Relaxed structures: CoCrP2

The amount of Fe in CoCrP2 was varied, by putting it in place of one Co atom in cells of 32 and 16 atoms. In each cell the atoms and the lattice relaxed.

CoCrP2 (P21/m), relaxed in r2SCAN+rVV10 (our DFT code):
{"group": "P2_1/m", "cell": {"a": 5.161, "b": 3.096, "c": 5.784, "beta": 90.39}, "sites": [["Co", "2e", 0.4951, 0.25, 0.7062], ["Cr", "2e", 0.0059, 0.75, 0.1919], ["P", "2e", 0.1907, 0.75, 0.5641], ["P", "2e", 0.3118, 0.25, 0.0753]]}

CoCrP2 (P21/m), relaxed in HSE06 (our DFT code):
{"group": "P2_1/m", "cell": {"a": 5.169, "b": 3.057, "c": 5.735, "beta": 90.12}, "sites": [["Co", "2e", 0.497, 0.25, 0.7051], ["Cr", "2e", 0.0058, 0.75, 0.1903], ["P", "2e", 0.1861, 0.75, 0.563], ["P", "2e", 0.3125, 0.25, 0.0763]]}

CoCrP2 (P21/m), relaxed in LDA (CP2K):
{"group": "P2_1/m", "cell": {"a": 5.115, "b": 3.054, "c": 5.733, "beta": 90.43}, "sites": [["Co", "2e", 0.4934, 0.25, 0.7051], ["Cr", "2e", 0.0066, 0.75, 0.1923], ["P", "2e", 0.191, 0.75, 0.5639], ["P", "2e", 0.3109, 0.25, 0.0749]]}

Fe substituting for Co in CoCrP2 (P21/m), 12.5% Fe, relaxed in r2SCAN (our DFT code):
32
Lattice="-5.1335 0 -5.7992 5.2078 0 -5.7935 5.1706 -6.204 0.0029" pbc="T T T"
P 1.688 -2.317 -11.154
Cr 0.1 -0.774 -10.477
Co 2.671 -3.877 -9.898
P 4.241 -5.429 -9.064
P 4.241 -2.326 -9.064
P 1.044 -3.877 -8.324
P 1.04 -0.773 -8.322
Co 2.61 -5.43 -7.505
Co 7.779 -5.435 -7.486
Co 2.61 -2.325 -7.505
Cr 5.182 -5.42 -6.901
Cr 0.016 -2.326 -6.909
Cr 5.182 -2.335 -6.901
P 3.571 -3.877 -6.212
P -1.569 -0.772 -6.234
P 3.602 -0.779 -6.232
P 1.651 -5.417 -5.359
P 6.821 -5.438 -5.354
P 1.651 -2.338 -5.359
Cr 0.048 -3.877 -4.685
Cr 5.241 -3.877 -4.692
Cr 0.062 -0.777 -4.681
Fe 2.642 -3.877 -4.086
Co -2.533 -0.756 -4.1
Co 2.637 -0.795 -4.097
P 4.203 -5.422 -3.27
P 4.203 -2.333 -3.27
P 1.003 -3.877 -2.529
P 1.003 -0.778 -2.526
Co 2.571 -2.32 -1.693
Cr 5.15 -5.429 -1.11
P 3.558 -3.877 -0.439

Fe substituting for Co in CoCrP2 (P21/m), 12.5% Fe, relaxed in PBEsol (our DFT code):
32
Lattice="-5.1148 0 -5.7794 5.1953 0 -5.7793 5.1551 -6.1269 0" pbc="T T T"
P 1.695 -2.287 -11.128
Cr 0.11 -0.765 -10.449
Co 2.68 -3.829 -9.857
P 4.238 -5.363 -9.035
P 4.238 -2.296 -9.035
P 1.041 -3.829 -8.305
P 1.035 -0.764 -8.304
Co 2.596 -5.363 -7.497
Co 7.75 -5.368 -7.479
Co 2.596 -2.296 -7.497
Cr 5.167 -5.354 -6.883
Cr 0.014 -2.298 -6.888
Cr 5.167 -2.305 -6.883
P 3.563 -3.829 -6.189
P -1.567 -0.761 -6.208
P 3.588 -0.771 -6.208
P 1.653 -5.349 -5.353
P 1.653 -2.31 -5.353
P 6.81 -5.371 -5.349
Cr 0.055 -3.829 -4.673
Cr 5.233 -3.829 -4.68
Cr 0.07 -0.767 -4.669
Fe 2.643 -3.829 -4.066
Co 2.642 -0.791 -4.074
Co -2.513 -0.741 -4.074
P 4.199 -5.354 -3.257
P 4.198 -2.305 -3.257
P 0.997 -3.829 -2.528
P 0.995 -0.768 -2.524
Co 2.554 -2.291 -1.7
Cr 5.129 -5.361 -1.108
P 3.54 -3.829 -0.432

Fe substituting for Co in CoCrP2 (P21/m), 12.5% Fe, relaxed in r2SCAN+rVV10 (our DFT code):
32
Lattice="-5.1244 0 -5.7879 5.1992 0 -5.7827 5.1618 -6.1844 0.0026" pbc="T T T"
P 1.688 -2.309 -11.133
Cr 0.101 -0.772 -10.458
Co 2.669 -3.865 -9.874
P 4.236 -5.412 -9.047
P 4.236 -2.318 -9.047
P 1.041 -3.865 -8.308
P 1.037 -0.77 -8.307
Co 2.604 -5.414 -7.495
Co 7.764 -5.418 -7.476
Co 2.604 -2.317 -7.495
Cr 5.173 -5.403 -6.887
Cr 0.015 -2.319 -6.895
Cr 5.173 -2.327 -6.887
P 3.563 -3.865 -6.2
P -1.569 -0.769 -6.222
P 3.593 -0.777 -6.219
P 1.651 -5.4 -5.35
P 6.813 -5.421 -5.345
P 1.651 -2.33 -5.35
Cr 0.049 -3.865 -4.677
Cr 5.234 -3.865 -4.684
Cr 0.064 -0.774 -4.673
Fe 2.639 -3.865 -4.075
Co -2.527 -0.753 -4.088
Co 2.635 -0.793 -4.086
P 4.197 -5.405 -3.264
P 4.197 -2.325 -3.264
P 1 -3.865 -2.525
P 1 -0.776 -2.521
Co 2.565 -2.313 -1.693
Cr 5.14 -5.411 -1.107
P 3.549 -3.865 -0.437

Fe substituting for Co in CoCrP2 (P21/m), 12.5% Fe, relaxed in HSE06 (our DFT code):
32
Lattice="-5.154 0 -5.7538 5.1966 0 -5.7198 5.1753 -6.1027 0.017" pbc="T T T"
P 1.676 -2.269 -11.025
Cr 0.074 -0.751 -10.376
Co 2.616 -3.814 -9.773
P 4.246 -5.34 -8.951
P 1.003 -3.814 -8.235
P 0.988 -0.744 -8.241
Co 2.601 -5.372 -7.446
Co 7.777 -5.359 -7.391
Co 2.601 -2.257 -7.446
Cr 5.168 -5.322 -6.793
Cr 0 -2.279 -6.834
Cr 5.168 -2.306 -6.793
P 3.515 -3.814 -6.182
P 3.588 -0.777 -6.151
P -1.587 -0.749 -6.168
P 6.83 -5.359 -5.272
P 1.626 -5.322 -5.294
P 1.626 -2.306 -5.294
Cr 5.233 -3.814 -4.659
Cr 0.024 -3.814 -4.638
Cr 0.053 -0.775 -4.639
Co -2.551 -0.717 -4.052
Fe 2.654 -3.814 -4.04
Co 2.624 -0.809 -4.035
P 4.225 -5.339 -3.216
P -0.951 -2.289 -3.232
P 4.225 -2.29 -3.216
P 0.979 -3.814 -2.51
P 0.966 -0.781 -2.504
Co 2.58 -2.27 -1.671
Cr 5.154 -5.35 -1.08
P 3.561 -3.814 -0.429

Fe substituting for Co in CoCrP2 (P21/m), 12.5% Fe, relaxed in LDA (CP2K):
32
Lattice="-5.0777 0 -5.736 5.155 0 -5.7337 5.1164 -6.0999 0.0012" pbc="T T T"
P 1.672 -2.277 -11.038
Cr 0.106 -0.761 -10.366
Co 2.658 -3.812 -9.782
P 4.199 -5.339 -8.968
P 4.199 -2.286 -8.968
P 1.036 -3.812 -8.237
P 1.03 -0.76 -8.236
Co 2.575 -5.34 -7.437
Co 7.69 -5.344 -7.419
Co 2.575 -2.285 -7.437
Cr 5.127 -5.33 -6.83
Cr 0.014 -2.288 -6.837
Cr 5.127 -2.295 -6.83
P -1.549 -0.758 -6.165
P 3.568 -0.767 -6.163
P 3.543 -3.812 -6.144
P 1.632 -5.326 -5.307
P 6.75 -5.348 -5.302
P 1.632 -2.299 -5.307
Cr 0.053 -3.812 -4.635
Cr 5.192 -3.812 -4.64
Cr 0.067 -0.764 -4.632
Fe 2.623 -3.812 -4.035
Co 2.621 -0.787 -4.043
Co -2.495 -0.738 -4.044
P 4.162 -5.331 -3.234
P 4.162 -2.294 -3.234
P 0.992 -3.812 -2.504
P 0.992 -0.765 -2.501
Co 2.535 -2.281 -1.685
Cr 5.091 -5.337 -1.101
P 3.522 -3.812 -0.433

Fe substituting for Co in CoCrP2 (P21/m), 25% Fe, relaxed in r2SCAN (our DFT code):
16
Lattice="-5.1689 3.1013 -0.0039 5.1689 3.1013 0.0039 0.0361 3.1013 -5.7953" pbc="T T T"
P 1.656 3.889 -5.356
P 1.656 6.966 -5.356
Cr 0.054 5.427 -4.681
Cr 0.068 8.528 -4.692
Co -2.534 5.427 -4.106
Fe 2.641 5.427 -4.083
P -0.967 3.875 -3.274
P -0.967 6.979 -3.274
P 0.995 2.326 -2.529
P 1.011 5.427 -2.524
Co -2.599 3.89 -1.71
Co 2.57 3.864 -1.706
Cr -0.025 0.774 -1.105
Cr -0.025 3.878 -1.105
P -1.617 2.326 -0.445
P -1.631 5.427 -0.416

Fe substituting for Co in CoCrP2 (P21/m), 25% Fe, relaxed in PBEsol (our DFT code):
16
Lattice="-5.1552 3.0614 -0.0014 5.1552 3.0614 0.0014 0.0387 3.0614 -5.7795" pbc="T T T"
P 1.659 3.839 -5.35
P 1.659 6.876 -5.35
Cr 0.062 5.357 -4.672
Cr 0.074 8.419 -4.679
Co -2.515 5.357 -4.083
Fe 2.645 5.357 -4.061
P -0.958 3.825 -3.258
P -0.958 6.889 -3.258
P 0.988 2.296 -2.529
P 1.004 5.357 -2.523
Co -2.602 3.845 -1.714
Co 2.554 3.809 -1.712
Cr -0.028 0.765 -1.102
Cr -0.028 3.827 -1.102
P -1.618 2.296 -0.439
P -1.627 5.357 -0.404

Fe substituting for Co in CoCrP2 (P21/m), 25% Fe, relaxed in r2SCAN+rVV10 (our DFT code):
16
Lattice="-5.1608 3.0916 -0.0039 5.1608 3.0916 0.0039 0.036 3.0916 -5.7839" pbc="T T T"
P 1.656 3.876 -5.347
P 1.656 6.944 -5.347
Cr 0.055 5.41 -4.674
Cr 0.07 8.502 -4.684
Co -2.528 5.41 -4.095
Fe 2.639 5.41 -4.072
P -0.965 3.863 -3.267
P -0.965 6.957 -3.267
P 0.993 2.319 -2.524
P 1.008 5.41 -2.519
Co -2.597 3.878 -1.71
Co 2.564 3.851 -1.706
Cr -0.026 0.772 -1.102
Cr -0.026 3.865 -1.102
P -1.617 2.319 -0.444
P -1.63 5.41 -0.414

Fe substituting for Co in CoCrP2 (P21/m), 25% Fe, relaxed in HSE06 (our DFT code):
16
Lattice="-5.1702 3.0582 -0.0199 5.1702 3.0582 0.0199 0.018 3.0582 -5.7273" pbc="T T T"
P 1.646 3.841 -5.274
P 1.646 6.863 -5.274
Cr 0.062 8.41 -4.656
Cr 0.037 5.352 -4.635
Co -2.56 5.352 -4.056
Fe 2.645 5.352 -4.015
P -0.952 3.827 -3.233
P -0.952 6.876 -3.233
P 0.965 2.294 -2.495
P 0.985 5.352 -2.496
Co -2.598 3.838 -1.719
Co 2.572 3.808 -1.699
Cr -0.032 0.758 -1.074
Cr -0.032 3.829 -1.074
P -1.633 2.294 -0.45
P -1.657 5.352 -0.433

Fe substituting for Co in CoCrP2 (P21/m), 25% Fe, relaxed in LDA (CP2K):
16
Lattice="-5.1165 3.0483 -0.0016 5.1165 3.0483 0.0016 0.0382 3.0483 -5.7349" pbc="T T T"
P 1.637 3.821 -5.305
P 1.637 6.848 -5.305
Cr 0.06 5.335 -4.633
Cr 0.072 8.383 -4.641
Co -2.496 5.335 -4.052
Fe 2.625 5.335 -4.032
P -0.956 3.809 -3.237
P -0.956 6.86 -3.237
P 0.986 2.286 -2.505
P 1 5.335 -2.5
Co -2.582 3.825 -1.7
Co 2.535 3.795 -1.698
Cr -0.027 0.761 -1.095
Cr -0.027 3.811 -1.095
P -1.596 2.286 -0.439
P -1.607 5.335 -0.407
